Relaxed structures: Sr2ZrSnO6

The Zr and Sn atoms of Sr2ZrSnO6 were arranged in different patterns on the sites that they share. All patterns used one cell of 20 atoms with 4 of these sites, and the atoms and the lattice relaxed.

Sr2ZrSnO6 (I4/m), relaxed in PBE (VASP):
{"group": "I4/m", "cell": {"a": 5.791, "c": 8.339}, "sites": [["O", "4e", 0, 0, 0.2506], ["O", "8h", 0.1964, 0.302, 0.5], ["Sn", "2b", 0, 0, 0.5], ["Sr", "4d", 0, 0.5, 0.25], ["Zr", "2a", 0, 0, 0]]}
